TiNb4AlC2 (P-6m2)

The starting structure is that of Nb2AlC (P6_3/mmc), with half of the Al replaced by Ti in one ordered arrangement.

Method
The geometry is from PBEsol (GPAW, 550 eV cutoff) under symmetry constraints. Values from the machine-learned potential PET-OMAD-S follow a separate relaxation.

Computing times, on virtual CPUs of a shared server
Method | k-points | One run
PBEsol (GPAW) | 13×13×3 | 2.4 min on 2 CPUs
PET-OMAD-S | n/a | under 1 s on 1 CPU
One run is the wall time to compute the 8-atom cell from scratch, at fixed geometry with those k-points, plus any analysis of its bands, orbitals and charges, which differs between methods.

The density of states is a broadened average over interpolated bands, and can be 20% or more from the value at the Fermi level itself. The formation energy's elemental references include diamond-cubic C.

Structure
data_TiNb4AlC2
_symmetry_space_group_name_H-M 'P-6m2'
_symmetry_Int_Tables_number 187
_cell_length_a 3.072
_cell_length_b 3.072
_cell_length_c 14.221
_cell_angle_alpha 90
_cell_angle_beta 90
_cell_angle_gamma 120
loop_
_atom_site_label
_atom_site_fract_x
_atom_site_fract_y
_atom_site_fract_z
C1 0.3333 0.6667 0.2555
Al1 0.6667 0.3333 0.5
Ti1 0 0 0
Nb1 0.6667 0.3333 0.1682
Nb2 0 0 0.3432

Properties
Formation energy (eV/atom): PBEsol gives −0.463, PET-OMAD-S gives −0.465
Volume per atom (Å³): PBEsol gives 14.53, PET-OMAD-S gives 14.51
Bulk modulus (GPa): PET-OMAD-S gives 158
Density of states at E_F (states/eV per atom): PBEsol gives 0.80
Highest phonon at Γ (cm⁻¹): PBEsol gives 647, PET-OMAD-S gives 635

It has no band gap in PBEsol, and the states at the Fermi level are mainly Nb d and Ti d.

Stability
At 0 K, PBEsol finds it unstable, with imaginary vibration at the zone centre (down to 74i cm⁻¹).